Relaxed structures: BaVN3

Films of BaVN3 with (100) faces were cut to different thicknesses. Each has the bulk's composition, and bare surfaces. Indices refer to the conventional cell of the ordered crystal (Cmcm). The in-plane lattice was held at the bulk's, and all atoms relaxed.

The (100) surface of BaVN3 (Cmcm), 4.2 Å film, relaxed in PBEsol (VASP):
20
Lattice="5.7139 0 0 0 12.5751 0 0 0 16.4357" pbc="T T F"
V 4.285 5.245 6.422
V 1.428 7.33 6.422
N 0 6.288 6.509
N 2.857 6.288 6.509
N 1.428 2.286 7.285
N 4.285 10.289 7.285
N 4.285 4.402 7.962
N 1.428 8.173 7.962
Ba 4.285 1.591 8.072
Ba 1.428 10.984 8.072
Ba 1.428 4.697 8.363
Ba 4.285 7.878 8.363
N 1.428 1.886 8.473
N 4.285 10.689 8.473
N 4.285 4.001 9.151
N 1.428 8.574 9.151
N 0 0 9.926
N 2.857 0 9.926
V 1.428 1.042 10.014
V 4.285 11.533 10.014

The (100) surface of BaVN3 (Cmcm), 6.4 Å film, spin-polarized, relaxed in PBEsol (VASP):
30
Lattice="5.7139 0 0 0 12.5751 0 0 0 18.5582" pbc="T T F"
N 1.428 2.765 6.714
N 4.285 9.81 6.714
V 4.285 5.256 7.245
V 1.428 7.319 7.245
Ba 4.285 1.672 7.366
N 0 6.288 7.412
N 2.857 6.288 7.412
Ba 1.428 10.903 7.366
N 1.428 2.125 7.746
N 4.285 10.45 7.746
N 4.285 4.092 8.613
N 1.428 8.483 8.613
N 0 0 9.279
N 2.857 0 9.279
V 1.428 1.113 9.279
Ba 1.428 4.626 9.279
Ba 4.285 7.949 9.279
V 4.285 11.462 9.279
N 4.285 4.092 9.945
N 1.428 8.483 9.945
N 1.428 2.125 10.812
N 4.285 10.45 10.812
N 0 6.288 11.147
N 2.857 6.288 11.147
Ba 4.285 1.672 11.192
Ba 1.428 10.903 11.192
V 4.285 5.256 11.313
V 1.428 7.319 11.313
N 1.428 2.765 11.844
N 4.285 9.81 11.844

The (100) surface of BaVN3 (Cmcm), 8.5 Å film, spin-polarized, relaxed in PBEsol (VASP):
40
Lattice="5.7139 0 0 0 12.5751 0 0 0 20.6806" pbc="T T F"
V 4.285 5.259 7.019
V 1.428 7.316 7.019
N 0 6.288 7.115
N 2.857 6.288 7.115
N 1.428 1.588 7.153
N 4.285 10.987 7.153
Ba 4.285 1.336 7.879
Ba 1.428 11.239 7.879
N 1.428 1.51 8.397
N 4.285 4.103 8.355
N 1.428 8.472 8.355
N 4.285 11.065 8.397
Ba 1.428 4.334 8.795
Ba 4.285 8.241 8.795
N 4.285 3.516 9.545
N 1.428 9.059 9.545
V 1.428 1.097 10.127
V 4.285 11.478 10.127
N 0 0 10.214
N 2.857 0 10.214
N 0 6.288 10.467
N 2.857 6.288 10.467
V 4.285 5.191 10.554
V 1.428 7.384 10.554
N 1.428 2.772 11.135
N 4.285 9.803 11.135
Ba 4.285 1.953 11.886
Ba 1.428 10.622 11.886
N 1.428 2.184 12.326
N 4.285 4.778 12.284
N 1.428 7.797 12.284
N 4.285 10.391 12.326
Ba 1.428 4.952 12.802
Ba 4.285 7.623 12.802
N 4.285 4.699 13.527
N 1.428 7.876 13.527
N 0 0 13.566
N 2.857 0 13.566
V 1.428 1.028 13.661
V 4.285 11.547 13.661
